Relaxed structures from a DFT study of interstitial W in Pb2ZrTiO6 (R3m)

They can include metastable forms and reference structures, such as a clean host or a free molecule. Learned potentials proposed many of the starting structures, and made any amorphous part.

A periodic cell (36 O, 12 Pb, 6 Ti, 1 W and 6 Zr atoms, charge +1, net moment 1 μB), relaxed in DD-RSH-CAM:
61
Lattice="5.7339 -6.621 -4.7477 -2.867 8.2762 -4.7477 5.7339 6.621 4.7477" pbc="T T T"
O 4.096 2.398 -7.653
Ti 2.856 1.804 -6.242
Pb 3.405 -1.275 -5.561
O 5.806 -1.75 -5.262
O 4.267 1.026 -5.257
O 2.715 3.361 -5.336
O 1.345 5.775 -5.333
O 4.217 5.818 -5.338
O 7.061 5.811 -5.251
Pb 0.106 3.415 -4.821
Pb 5.698 3.271 -4.737
Zr 8.605 4.944 -3.991
Zr 5.755 0.004 -3.855
Zr 2.867 5.006 -3.888
O 5.689 1.717 -2.892
O 4.268 4.006 -2.919
O 1.271 4.105 -2.916
O 7.055 4.083 -2.852
O 7.161 8.941 -2.854
O 1.364 9.013 -2.889
O 4.27 -0.891 -2.823
O 7.209 -0.934 -2.843
O 8.44 6.634 -2.838
O 2.714 6.707 -2.838
O 4.163 8.988 -2.845
Pb 5.68 -3.039 -2.462
Pb 3.048 1.693 -2.5
Pb 8.769 1.85 -2.496
Pb 6.003 6.705 -2.501
Pb 0.254 6.809 -2.513
Pb 2.272 11.244 -2.364
Ti 5.711 3.277 -1.577
Ti 2.807 -1.616 -1.47
Ti 8.535 -1.587 -1.481
Ti 0.061 3.29 -1.513
Ti 2.961 8.197 -1.458
O 2.797 -0.034 -0.568
O 1.413 2.438 -0.628
O 4.259 2.391 -0.565
O 10.058 2.407 -0.556
O 1.433 7.398 -0.568
O 7.133 7.493 -0.558
O 8.575 -0.074 -0.488
O 7.162 2.357 -0.504
O 4.24 7.398 -0.507
O 2.829 9.81 -0.469
O 4.313 12.434 -0.472
O 5.718 4.981 -0.424
Pb 5.673 0.109 -0.01
Pb 2.874 5.015 0.02
W 7.089 4.08 0.639
Zr 2.701 1.644 0.791
Zr 8.6 1.568 0.833
Zr 5.706 6.709 0.901
O 2.819 3.373 1.842
O 8.444 3.392 1.857
O 7.181 5.696 1.914
O 4.154 5.788 1.908
O 5.637 8.42 1.873
O 4.225 10.669 1.984
Pb 5.676 6.554 4.685

A periodic cell (36 O, 12 Pb, 6 Ti, 1 W and 6 Zr atoms, charge +3, net moment 3 μB), relaxed in DD-RSH-CAM:
61
Lattice="5.7339 -6.621 -4.7477 -2.867 8.2762 -4.7477 5.7339 6.621 4.7477" pbc="T T T"
O 4.213 2.411 -7.601
W 1.427 4.119 -6.419
Ti 3.006 1.515 -6.263
O 4.263 0.765 -5.27
O 2.8 3.272 -5.286
O 1.381 5.745 -5.297
O 7.164 5.734 -5.335
O 5.643 -1.713 -5.223
O 4.385 5.831 -5.226
Pb 3.158 -1.684 -4.828
Pb 5.799 3.445 -4.801
Zr 5.773 0.109 -3.852
Zr 2.907 4.977 -3.836
Zr 8.578 5.035 -3.849
Pb 6.281 -2.944 -3.136
O 4.217 -0.858 -2.872
O 7.014 4.152 -2.875
O 2.74 6.71 -2.86
O 4.204 8.977 -2.936
O 7.221 -0.845 -2.805
O 5.621 1.798 -2.848
O 4.315 4.051 -2.849
O 8.503 6.77 -2.847
O 1.545 9.092 -2.838
O 7.141 9.157 -2.845
O 1.355 4.141 -2.74
Pb 8.806 1.433 -2.573
Pb 3.074 1.819 -2.48
Pb 0.174 6.411 -2.474
Pb 5.813 6.765 -2.424
Ti 8.635 -1.698 -1.462
Ti 2.778 -1.503 -1.501
Ti 0.032 3.266 -1.549
Ti 5.775 3.351 -1.537
Ti 2.808 8.262 -1.539
O 8.663 -0.021 -0.599
O 4.229 2.549 -0.576
O 7.059 2.485 -0.561
O 9.985 2.489 -0.612
O 5.621 4.972 -0.555
O 7.178 7.415 -0.582
O 1.423 7.474 -0.557
O 4.27 7.494 -0.556
O 2.899 9.933 -0.559
O 4.278 12.48 -0.552
O 2.89 0.001 -0.517
O 1.303 2.455 -0.448
Pb 5.723 -0.075 -0.067
Pb 3.196 4.986 -0.149
Pb 0.064 0.143 -0.032
Pb 5.258 9.679 0.049
Zr 8.44 1.606 0.632
Zr 2.935 1.611 0.895
Zr 5.88 6.559 0.855
O 4.234 5.796 1.844
O 8.639 3.279 1.922
O 2.847 3.417 1.885
O 7.262 5.678 1.942
O 5.652 8.341 1.908
O 4.352 10.77 1.908
Pb 5.791 3.315 2.355

A periodic cell (36 O, 12 Pb, 6 Ti and 6 Zr atoms), relaxed in HSE06:
60
Lattice="5.7339 -6.621 -4.7477 -2.867 8.2762 -4.7477 5.7339 6.621 4.7477" pbc="T T T"
O 4.269 2.382 -7.628
Ti 2.788 1.631 -6.215
O 5.655 -1.689 -5.275
O 4.278 0.833 -5.318
O 2.904 3.309 -5.32
O 1.421 5.797 -5.311
O 4.312 5.785 -5.29
O 7.156 5.785 -5.316
Pb 5.617 3.323 -4.753
Pb 5.755 -6.562 -4.736
Pb 2.925 -1.672 -4.736
Pb 2.889 8.249 -4.729
Zr 5.758 -0.004 -3.859
Zr 2.777 4.927 -3.855
Zr 8.52 4.996 -3.847
O 4.172 -0.83 -2.873
O 5.605 1.744 -2.866
O 4.343 4.118 -2.878
O 2.934 6.684 -2.883
O 1.508 8.993 -2.859
O 7.286 9.087 -2.852
O 7.225 -0.896 -2.838
O 7.05 4.047 -2.846
O 1.276 4.053 -2.847
O 8.616 6.722 -2.842
O 4.235 9.013 -2.841
Pb 5.464 6.589 -2.456
Pb 5.756 -3.337 -2.411
Pb 3.035 1.599 -2.435
Pb 8.738 1.768 -2.432
Pb -0.143 6.759 -2.426
Ti 2.858 -1.662 -1.47
Ti 8.571 -1.631 -1.458
Ti 0.036 3.32 -1.456
Ti 5.77 3.31 -1.467
Ti 2.81 8.316 -1.459
O 2.861 -0.023 -0.574
O 4.272 2.469 -0.575
O 9.993 2.473 -0.558
O 5.669 4.941 -0.558
O 1.414 7.434 -0.558
O 4.26 7.42 -0.555
O 8.594 -0.033 -0.523
O 1.361 2.459 -0.515
O 7.122 2.481 -0.525
O 7.18 7.471 -0.503
O 2.873 9.894 -0.525
O 4.311 12.385 -0.543
Pb 2.902 4.984 0.026
Pb 5.597 9.94 0.018
Zr 8.596 1.646 0.909
Zr 2.893 1.671 0.884
Zr 5.743 6.627 0.878
O 2.842 3.385 1.886
O 8.626 3.403 1.882
O 4.224 5.7 1.878
O 7.181 5.672 1.904
O 5.606 8.35 1.895
O 4.289 10.669 1.871
Pb 5.729 3.472 2.33

A periodic cell (36 O, 12 Pb, 6 Ti and 6 Zr atoms), relaxed in DD-RSH-CAM:
60
Lattice="5.7339 -6.621 -4.7477 -2.867 8.2762 -4.7477 5.7339 6.621 4.7477" pbc="T T T"
O 4.184 2.395 -7.629
Ti 2.88 1.65 -6.238
O 5.747 -1.672 -5.346
O 4.277 0.812 -5.329
O 2.827 3.289 -5.338
O 1.406 5.783 -5.339
O 4.295 5.789 -5.34
O 7.134 5.768 -5.337
Pb 0.054 3.29 -4.739
Pb 5.766 3.305 -4.733
Pb 8.531 8.244 -4.732
Pb 2.793 8.277 -4.735
Zr 5.712 -0.013 -3.872
Zr 8.63 4.931 -3.868
Zr 2.884 4.962 -3.878
O 4.239 -0.921 -2.893
O 7.265 -0.858 -2.899
O 5.788 1.742 -2.899
O 1.375 4.072 -2.904
O 4.38 4.063 -2.894
O 7.081 4.1 -2.895
O 2.807 6.714 -2.889
O 8.536 6.697 -2.892
O 4.186 9.039 -2.88
O 7.217 9.037 -2.893
O 1.494 9.078 -2.906
Pb 5.599 -3.296 -2.403
Pb 8.5 1.586 -2.408
Pb 2.78 1.681 -2.398
Pb 0.061 6.591 -2.393
Pb 5.847 6.583 -2.403
Pb 2.758 11.503 -2.405
Ti 2.815 -1.663 -1.485
Ti 8.574 -1.688 -1.497
Ti -0.053 3.285 -1.495
Ti 5.703 3.295 -1.492
Ti 2.894 8.236 -1.489
O 2.863 -0.023 -0.586
O 8.601 -0.018 -0.6
O 1.427 2.469 -0.599
O 4.308 2.479 -0.589
O 7.142 2.459 -0.592
O 10.05 2.476 -0.573
O 5.743 4.945 -0.588
O 1.434 7.437 -0.601
O 4.271 7.438 -0.566
O 7.163 7.435 -0.596
O 2.828 9.916 -0.593
O 4.294 12.415 -0.577
Pb 2.844 4.948 0.017
Pb 8.585 4.951 0.018
Zr 2.805 1.632 0.879
Zr 8.558 1.634 0.882
Zr 5.724 6.591 0.885
O 2.873 3.396 1.853
O 8.612 3.386 1.859
O 4.224 5.728 1.864
O 7.269 5.745 1.859
O 5.78 8.354 1.865
O 4.398 10.695 1.875

A periodic cell (36 O, 12 Pb, 6 Ti, 1 W and 6 Zr atoms, charge +4, net moment 2 μB), relaxed in HSE06:
61
Lattice="5.7339 -6.621 -4.7477 -2.867 8.2762 -4.7477 5.7339 6.621 4.7477" pbc="T T T"
O 4.181 2.393 -7.564
W 1.43 4.098 -6.369
Ti 2.981 1.446 -6.325
O 4.248 0.737 -5.264
O 2.71 3.311 -5.292
O 1.382 5.729 -5.258
O 7.141 5.707 -5.312
O 5.639 -1.739 -5.194
O 4.367 5.788 -5.187
Pb 3.086 -1.606 -4.845
Pb 5.796 3.455 -4.795
Zr 8.575 5.02 -3.881
Zr 5.738 0.116 -3.824
Zr 2.903 5.032 -3.798
Pb 6.25 -2.93 -3.141
O 7.007 4.15 -2.857
O 4.163 8.998 -2.869
O 4.199 -0.889 -2.838
O 7.219 -0.875 -2.805
O 5.67 1.78 -2.804
O 4.284 4.012 -2.812
O 2.749 6.705 -2.797
O 8.498 6.716 -2.813
O 1.479 9.023 -2.801
O 7.138 9.124 -2.782
O 1.349 4.091 -2.727
Pb 8.694 1.654 -2.487
Pb 2.984 1.881 -2.46
Pb 0.178 6.575 -2.463
Pb 5.803 6.668 -2.397
Ti 2.77 -1.503 -1.468
Ti 0.027 3.331 -1.55
Ti 5.737 3.339 -1.493
Ti 2.803 8.296 -1.515
Ti 8.598 -1.699 -1.439
O 8.622 -0.044 -0.551
O 2.849 -0.026 -0.475
O 9.992 2.417 -0.548
O 4.27 2.459 -0.527
O 7.097 2.484 -0.536
O 5.616 4.963 -0.548
O 1.404 7.42 -0.543
O 7.189 7.379 -0.542
O 4.255 7.451 -0.491
O 2.862 9.877 -0.473
O 4.277 12.419 -0.543
O 1.311 2.429 -0.436
Pb 5.653 0.015 -0.086
Pb 0.015 0.263 -0.133
Pb 3.109 5.143 -0.11
Pb 5.237 9.645 0.079
Zr 8.43 1.544 0.681
Zr 2.896 1.634 0.919
Zr 5.839 6.572 0.888
O 2.805 3.39 1.93
O 7.241 5.598 1.937
O 4.276 5.682 1.896
O 5.661 8.313 1.949
O 8.732 3.213 2.029
O 4.297 10.674 1.95
Pb 5.705 3.456 2.308

A periodic cell (36 O, 12 Pb, 6 Ti, 1 W and 6 Zr atoms, charge +3, net moment 3 μB), relaxed in HSE06:
61
Lattice="5.7339 -6.621 -4.7477 -2.867 8.2762 -4.7477 5.7339 6.621 4.7477" pbc="T T T"
O 4.215 2.414 -7.6
W 1.422 4.118 -6.411
Ti 3.009 1.518 -6.272
O 4.264 0.771 -5.265
O 2.809 3.28 -5.277
O 7.169 5.734 -5.334
O 1.391 5.75 -5.289
O 5.641 -1.71 -5.213
O 4.387 5.829 -5.209
Pb 3.145 -1.685 -4.85
Pb 5.798 3.44 -4.824
Zr 5.774 0.095 -3.85
Zr 8.579 5.026 -3.856
Zr 2.909 4.978 -3.836
Pb 6.277 -2.948 -3.135
O 4.211 -0.856 -2.865
O 7.012 4.154 -2.873
O 2.74 6.713 -2.855
O 8.502 6.766 -2.852
O 4.213 8.978 -2.923
O 7.222 -0.838 -2.789
O 5.623 1.79 -2.841
O 4.312 4.045 -2.843
O 1.545 9.098 -2.831
O 7.147 9.153 -2.839
O 1.355 4.146 -2.738
Pb 8.805 1.434 -2.588
Pb 3.072 1.813 -2.506
Pb 0.169 6.417 -2.499
Pb 5.809 6.761 -2.445
Ti 0.033 3.267 -1.553
Ti 8.635 -1.702 -1.465
Ti 2.777 -1.505 -1.505
Ti 5.775 3.349 -1.539
Ti 2.807 8.263 -1.535
O 8.666 -0.023 -0.587
O 4.227 2.543 -0.572
O 9.987 2.491 -0.597
O 5.612 4.974 -0.554
O 7.179 7.421 -0.578
O 2.887 -0.003 -0.511
O 7.057 2.491 -0.547
O 1.423 7.472 -0.548
O 4.271 7.49 -0.541
O 2.897 9.932 -0.547
O 4.284 12.472 -0.542
O 1.308 2.451 -0.445
Pb 3.172 4.99 -0.163
Pb 5.732 -0.073 -0.089
Pb 0.068 0.142 -0.06
Pb 5.272 9.687 0.039
Zr 8.448 1.606 0.636
Zr 5.872 6.566 0.845
Zr 2.937 1.621 0.891
O 4.23 5.8 1.847
O 8.634 3.284 1.928
O 2.857 3.415 1.893
O 7.248 5.669 1.941
O 5.653 8.34 1.915
O 4.35 10.773 1.921
Pb 5.793 3.315 2.33

A periodic cell (36 O, 12 Pb, 6 Ti, 1 W and 6 Zr atoms, charge -2), relaxed in HSE06:
61
Lattice="5.7339 -6.621 -4.7477 -2.867 8.2762 -4.7477 5.7339 6.621 4.7477" pbc="T T T"
O 4.37 2.285 -7.605
W 1.487 4.203 -6.389
Ti 2.776 1.65 -6.29
O 4.339 0.774 -5.288
O 3.104 3.344 -5.271
O 7.212 5.791 -5.298
O 4.451 5.908 -5.196
O 1.533 5.985 -5.219
O 5.583 -1.757 -5.08
Pb 3.071 -1.608 -4.858
Pb 5.529 3.508 -4.862
Pb 2.896 8.009 -4.857
Zr 5.763 0.13 -3.918
Zr 2.631 4.827 -3.856
Zr 8.571 4.986 -3.856
Pb 6.316 -2.944 -3.116
O 4.154 -0.7 -2.865
O 5.589 1.809 -2.859
O 4.409 4.238 -2.882
O 2.942 6.643 -2.912
O 1.517 8.929 -2.892
O 7.365 9.136 -2.942
O 7.26 -0.78 -2.788
O 7.112 4.041 -2.813
O 8.649 6.63 -2.797
O 4.215 8.931 -2.85
Pb 5.383 6.451 -2.582
Pb 3.052 1.468 -2.471
O 1.386 4.041 -2.544
Pb -0.264 6.806 -2.512
Pb 8.681 1.754 -2.401
Ti 2.757 8.289 -1.567
Ti 2.826 -1.731 -1.544
Ti -0.035 3.295 -1.531
Ti 5.777 3.312 -1.489
Ti 8.658 -1.587 -1.444
O 2.824 0.076 -0.578
O 4.237 2.535 -0.592
O 9.89 2.52 -0.55
O 4.162 7.215 -0.585
O 1.423 7.368 -0.598
O 2.83 9.845 -0.593
O 8.706 0.02 -0.536
O 7.087 2.455 -0.53
O 5.652 4.926 -0.527
O 4.272 12.373 -0.527
O 7.181 7.471 -0.433
O 1.236 2.439 -0.259
Pb 0.132 0.21 -0.154
Pb 3.057 5.137 -0.187
Pb 5.409 9.639 -0.142
Zr 2.966 1.634 0.83
Zr 8.529 1.62 0.907
Zr 5.787 6.667 0.86
O 8.664 3.473 1.816
O 4.25 5.651 1.856
O 7.123 5.661 1.926
O 2.896 3.314 2.007
O 4.363 10.681 1.972
O 5.709 8.225 2.214
Pb 5.702 3.559 2.298

A periodic cell (36 O, 12 Pb, 6 Ti and 6 Zr atoms), relaxed in HSE06:
60
Lattice="5.7339 -6.621 -4.7477 -2.867 8.2762 -4.7477 5.7339 6.621 4.7477" pbc="T T T"
O 4.203 2.405 -7.62
Ti 2.883 1.658 -6.236
O 5.754 -1.663 -5.338
O 4.285 0.817 -5.317
O 2.833 3.297 -5.324
O 1.418 5.784 -5.32
O 4.305 5.794 -5.328
O 7.149 5.779 -5.322
Pb 0.044 3.3 -4.75
Pb 2.868 -1.651 -4.734
Pb 5.759 3.319 -4.742
Pb 8.555 8.257 -4.747
Zr 5.724 -0.004 -3.871
Zr 8.626 4.94 -3.866
Zr 2.885 4.973 -3.873
O 4.257 -0.917 -2.877
O 7.268 -0.862 -2.889
O 5.799 1.747 -2.884
O 1.38 4.074 -2.892
O 4.384 4.065 -2.884
O 7.085 4.109 -2.881
O 2.827 6.72 -2.877
O 8.552 6.703 -2.882
O 4.202 9.049 -2.87
O 7.232 9.044 -2.884
O 1.508 9.083 -2.89
Pb 5.62 -3.273 -2.418
Pb 8.509 1.603 -2.417
Pb 2.781 1.696 -2.419
Pb 0.054 6.607 -2.412
Pb 5.837 6.601 -2.419
Pb 2.772 11.517 -2.418
Ti 2.83 -1.655 -1.478
Ti 8.586 -1.676 -1.488
Ti -0.043 3.295 -1.493
Ti 5.713 3.304 -1.483
Ti 2.894 8.245 -1.481
O 2.872 -0.01 -0.574
O 8.61 -0.011 -0.586
O 1.438 2.477 -0.584
O 4.318 2.483 -0.572
O 7.159 2.468 -0.581
O 10.059 2.481 -0.558
O 5.744 4.955 -0.577
O 1.441 7.441 -0.59
O 7.172 7.441 -0.582
O 4.286 7.453 -0.553
O 2.841 9.924 -0.576
O 4.309 12.42 -0.564
Pb 5.679 0.015 -0.003
Pb 2.855 4.958 -0.001
Zr 2.823 1.644 0.88
Zr 8.573 1.644 0.883
Zr 5.73 6.599 0.886
O 2.89 3.404 1.86
O 8.624 3.396 1.869
O 4.229 5.734 1.872
O 7.279 5.757 1.871
O 5.786 8.362 1.869
O 4.399 10.699 1.882

A periodic cell (36 O, 12 Pb, 6 Ti, 1 W and 6 Zr atoms, charge +5, net moment 1 μB), relaxed in HSE06:
61
Lattice="5.7339 -6.621 -4.7477 -2.867 8.2762 -4.7477 5.7339 6.621 4.7477" pbc="T T T"
O 1.742 2.608 -7.68
O 4.439 2.323 -7.336
Ti 2.99 1.526 -6.362
W 0.981 3.8 -6.424
O 2.479 3.207 -5.342
O 1.218 5.402 -5.328
O 4.26 5.647 -5.331
O 7.053 5.618 -5.322
O 4.133 0.684 -5.192
O 5.712 -1.784 -5.082
Pb 5.635 3.572 -5.001
Zr 8.48 5.042 -3.961
Zr 5.571 0.004 -3.895
Zr 2.812 5.057 -3.879
O 3.187 -3.24 -2.918
O 4.265 3.972 -2.93
Pb 6.165 -3.027 -2.824
O 7.263 -0.884 -2.837
O 5.831 1.662 -2.789
Pb 8.168 1.815 -2.804
O 7.076 4.09 -2.779
Pb -0.199 6.61 -2.761
O 2.9 6.749 -2.837
O 8.637 6.712 -2.839
O 1.684 9.166 -2.79
O 1.41 4.042 -2.666
Pb 2.672 1.932 -2.609
O 4.363 -0.841 -2.512
Pb 5.602 6.874 -2.481
O 5.11 9.411 -2.363
Ti 2.742 -1.578 -1.562
Ti 5.574 3.363 -1.592
Ti 8.614 -1.616 -1.548
Ti 2.606 8.178 -1.485
Ti 0.019 3.413 -1.431
Pb 5.484 0.141 -0.552
O 4.265 2.326 -0.622
O 10.085 2.369 -0.609
O 7.121 7.266 -0.642
O 4.242 12.328 -0.612
O 7.037 2.489 -0.541
O 5.592 4.857 -0.523
Pb 8.405 5.077 -0.462
O 1.346 7.376 -0.539
O 4.201 7.365 -0.468
O 8.576 -0.149 -0.429
O 1.362 2.341 -0.436
O 2.901 -0.235 -0.312
O 2.829 9.758 -0.32
Pb 2.893 5.08 -0.12
Pb 5.082 9.568 0.334
Zr 8.529 1.671 0.427
Zr 5.733 6.529 0.822
Zr 2.909 1.608 0.876
O 2.844 3.343 1.884
O 7.288 5.629 1.872
O 4.296 5.608 1.998
O 5.812 8.185 2.012
O 4.319 10.832 2.048
Pb 5.648 3.355 2.222
Pb 5.689 6.93 4.278

A periodic cell (36 O, 12 Pb, 6 Ti, 1 W and 6 Zr atoms, charge -2), relaxed in DD-RSH-CAM:
61
Lattice="5.7339 -6.621 -4.7477 -2.867 8.2762 -4.7477 5.7339 6.621 4.7477" pbc="T T T"
O 4.376 2.285 -7.629
W 1.51 4.178 -6.401
Ti 2.704 1.69 -6.257
O 4.311 0.778 -5.302
O 3.121 3.294 -5.267
O 7.21 5.802 -5.297
O 4.452 5.906 -5.226
O 1.506 5.996 -5.241
O 5.603 -1.765 -5.09
Pb 3.032 -1.543 -4.812
Pb 5.547 3.498 -4.82
Pb 2.927 8.028 -4.823
Zr 5.764 0.132 -3.916
Zr 2.618 4.821 -3.872
Zr 8.568 4.999 -3.822
Pb 6.321 -2.956 -3.129
O 4.164 -0.685 -2.879
O 5.61 1.82 -2.881
O 4.403 4.236 -2.894
O 2.944 6.639 -2.93
O 1.524 8.923 -2.91
O 4.214 8.938 -2.869
O 7.391 9.082 -2.944
O 7.268 -0.788 -2.815
O 7.1 4.061 -2.819
O 8.65 6.648 -2.781
O 1.366 4.047 -2.573
Pb 5.35 6.433 -2.568
Pb -0.293 6.82 -2.487
Pb 3.042 1.451 -2.445
Pb 8.687 1.772 -2.366
Ti 2.752 8.3 -1.567
Ti 2.823 -1.786 -1.502
Ti -0.037 3.314 -1.541
Ti 5.775 3.308 -1.478
Ti 8.653 -1.577 -1.436
O 2.818 0.038 -0.6
O 4.264 2.488 -0.608
O 4.154 7.21 -0.593
O 1.418 7.386 -0.609
O 2.801 9.863 -0.63
O 8.683 0.016 -0.534
O 7.108 2.471 -0.54
O 9.928 2.481 -0.542
O 5.636 4.911 -0.531
O 4.253 12.428 -0.524
O 7.224 7.398 -0.436
O 1.254 2.436 -0.288
Pb 3.042 5.162 -0.173
Pb 5.44 9.649 -0.183
Pb 0.15 0.217 -0.14
Zr 2.968 1.628 0.827
Zr 8.56 1.636 0.924
Zr 5.783 6.667 0.893
O 8.676 3.507 1.845
O 4.258 5.66 1.859
O 7.157 5.669 1.917
O 2.928 3.308 1.978
O 4.334 10.695 2.009
O 5.719 8.233 2.188
Pb 5.643 3.523 2.332

A periodic cell (36 O, 12 Pb, 6 Ti, 1 W and 6 Zr atoms, charge +6), relaxed in r2SCAN:
61
Lattice="5.7339 -6.621 -4.7477 -2.867 8.2762 -4.7477 5.7339 6.621 4.7477" pbc="T T T"
O 4.223 2.43 -7.565
Ti 3.061 1.653 -6.315
O 5.856 -1.527 -5.296
O 2.846 3.372 -5.333
O 7.259 6.056 -5.285
O 4.284 0.915 -5.154
O 1.418 5.904 -5.176
O 4.38 5.944 -5.206
O -1.337 5.926 -5.125
O 4.433 -3.864 -4.966
Pb 5.712 3.146 -4.847
Pb -0.026 3.674 -4.235
Zr 2.894 5.006 -3.965
Zr 8.573 5.007 -4.013
Zr 5.607 -0.097 -3.803
O 7.141 8.783 -3.01
O 4.398 8.862 -3.013
Pb 8.5 1.425 -2.905
O 4.394 4.131 -2.857
O 7.075 4.175 -2.885
O 1.617 9.157 -2.887
O 4.232 -1.153 -2.808
O 7.267 -0.819 -2.844
O 5.747 1.732 -2.761
Pb 5.734 6.133 -2.822
O 0.073 1.824 -2.705
O 1.42 4.189 -2.732
O 2.834 6.727 -2.75
O 8.597 6.598 -2.568
Pb 5.52 -3.33 -2.5
Pb 2.729 1.764 -2.505
Pb -0.022 6.577 -2.481
O 5.843 10.786 -2.295
W 5.777 8.937 -1.748
Ti 8.545 -1.644 -1.604
Ti 2.712 8.27 -1.578
Ti 5.63 3.261 -1.545
Ti 2.824 -1.482 -1.447
Ti 0.056 3.358 -1.315
O 8.732 0.15 -0.763
O 4.496 7.874 -0.672
O 6.983 7.859 -0.652
O 2.969 0.122 -0.577
Pb 8.451 5.022 -0.616
O 5.798 5.132 -0.638
O 2.873 10.046 -0.638
O 4.295 2.619 -0.476
O 7.133 2.759 -0.481
O 1.519 2.632 -0.445
O 1.498 7.577 -0.4
Pb 5.58 -0.133 -0.181
Pb 2.854 4.928 -0.204
Zr 8.561 1.757 0.386
Zr 5.797 6.637 0.819
Zr 2.837 1.699 0.905
O 4.205 5.935 1.761
O 3.036 3.451 1.962
O 7.247 5.767 1.954
O 4.362 10.86 2.065
Pb 5.598 3.27 2.158
Pb 5.604 6.519 4.322

A periodic cell (36 O, 12 Pb, 6 Ti, 1 W and 6 Zr atoms, charge -2), relaxed in r2SCAN:
61
Lattice="5.7339 -6.621 -4.7477 -2.867 8.2762 -4.7477 5.7339 6.621 4.7477" pbc="T T T"
O 4.361 2.279 -7.591
W 1.508 4.184 -6.39
Ti 2.749 1.69 -6.281
O 4.305 0.782 -5.286
O 7.193 5.787 -5.266
O 3.13 3.301 -5.249
O 4.42 5.896 -5.164
O 1.52 6.006 -5.209
O 5.572 -1.737 -5.107
Pb 3.038 -1.581 -4.89
Pb 5.577 3.504 -4.905
Pb 2.907 8.052 -4.888
Zr 5.748 0.123 -3.921
Zr 2.68 4.852 -3.875
Zr 8.574 4.993 -3.854
Pb 6.28 -2.954 -3.124
O 4.144 -0.7 -2.852
O 5.578 1.813 -2.857
O 4.436 4.249 -2.861
O 2.952 6.657 -2.885
O 1.516 8.931 -2.898
O 7.369 9.085 -2.94
O 7.13 4.029 -2.787
O 8.639 6.633 -2.751
O 4.226 8.945 -2.83
O 7.255 -0.746 -2.75
O 1.416 4.054 -2.556
Pb 5.416 6.477 -2.603
Pb 3.023 1.474 -2.506
Pb -0.252 6.792 -2.528
Pb 8.659 1.745 -2.426
Ti -0.031 3.303 -1.552
Ti 2.773 8.289 -1.576
Ti 2.845 -1.764 -1.524
Ti 8.647 -1.591 -1.457
Ti 5.764 3.31 -1.502
O 2.809 0.045 -0.582
O 4.216 2.538 -0.587
O 9.903 2.521 -0.551
O 4.178 7.244 -0.553
O 1.417 7.367 -0.591
O 2.826 9.873 -0.584
O 8.713 0.015 -0.515
O 7.082 2.43 -0.515
O 5.655 4.923 -0.499
O 4.251 12.431 -0.5
O 7.218 7.419 -0.417
O 1.24 2.421 -0.287
Pb 0.133 0.17 -0.206
Pb 3.032 5.132 -0.224
Pb 5.444 9.673 -0.18
Zr 2.945 1.626 0.823
Zr 8.552 1.632 0.89
Zr 5.786 6.637 0.856
O 8.652 3.486 1.838
O 4.244 5.638 1.88
O 2.91 3.294 2.043
O 7.129 5.653 1.961
O 4.374 10.687 1.951
O 5.696 8.234 2.161
Pb 5.678 3.526 2.28
